Relaxed structures: Sn2GeSi5

In Sn2GeSi5, every Si atom was replaced by C or Pb. Each began in the structure of Sn2GeSi5, and the atoms and the lattice relaxed within its symmetry.

Sn2GeSi5 (Amm2), relaxed in r2SCAN:
{"group": "Amm2", "cell": {"a": 4.061, "b": 8.117, "c": 11.553}, "sites": [["Ge", "2a", 0, 0, 0.2499], ["Si", "2a", 0, 0, 0.7501], ["Si", "2b", 0.5, 0, 0.1343], ["Si", "2b", 0.5, 0, 0.6374], ["Si", "4d", 0, 0.247, 0.8642], ["Sn", "4e", 0.5, 0.2497, 0.5]]}

Sn2GeSi5 (Amm2), relaxed in PBEsol:
{"group": "Amm2", "cell": {"a": 4.053, "b": 8.098, "c": 11.511}, "sites": [["Ge", "2a", 0, 0, 0.2499], ["Si", "2a", 0, 0, 0.75], ["Si", "2b", 0.5, 0, 0.1344], ["Si", "2b", 0.5, 0, 0.6376], ["Si", "4d", 0, 0.2468, 0.8641], ["Sn", "4e", 0.5, 0.2497, 0.4999]]}

Sn2GeC5 (Amm2), unstable to distortion according to a learned potential, relaxed in r2SCAN:
{"group": "Amm2", "cell": {"a": 3.271, "b": 6.406, "c": 9.38}, "sites": [["C", "2a", 0, 0, 0.7614], ["C", "2b", 0.5, 0, 0.1405], ["C", "2b", 0.5, 0, 0.6545], ["C", "4d", 0, 0.2133, 0.8498], ["Ge", "2a", 0, 0, 0.2475], ["Sn", "4e", 0.5, 0.2479, 0.9982]]}

Sn2GeC5 (Amm2), unstable to distortion according to a learned potential, relaxed in PBEsol:
{"group": "Amm2", "cell": {"a": 3.25, "b": 6.39, "c": 9.349}, "sites": [["C", "2a", 0, 0, 0.7608], ["C", "2b", 0.5, 0, 0.1402], ["C", "2b", 0.5, 0, 0.6566], ["C", "4d", 0, 0.2122, 0.8488], ["Ge", "2a", 0, 0, 0.2481], ["Sn", "4e", 0.5, 0.2487, 0.9983]]}

Sn2GePb5 (Amm2), unstable to distortion according to a learned potential, relaxed in r2SCAN:
{"group": "Amm2", "cell": {"a": 4.732, "b": 9.518, "c": 13.421}, "sites": [["Ge", "2a", 0, 0, 0.2492], ["Pb", "2a", 0, 0, 0.7525], ["Pb", "2b", 0.5, 0, 0.1329], ["Pb", "2b", 0.5, 0, 0.621], ["Pb", "4d", 0, 0.2357, 0.3722], ["Sn", "4e", 0.5, 0.249, 0]]}

Sn2GePb5 (Amm2), unstable to distortion according to a learned potential, relaxed in PBEsol:
{"group": "Amm2", "cell": {"a": 4.696, "b": 9.484, "c": 13.364}, "sites": [["Ge", "2a", 0, 0, 0.2489], ["Pb", "2a", 0, 0, 0.7533], ["Pb", "2b", 0.5, 0, 0.1329], ["Pb", "2b", 0.5, 0, 0.6207], ["Pb", "4d", 0, 0.2352, 0.3719], ["Sn", "4e", 0.5, 0.2486, 0.0002]]}
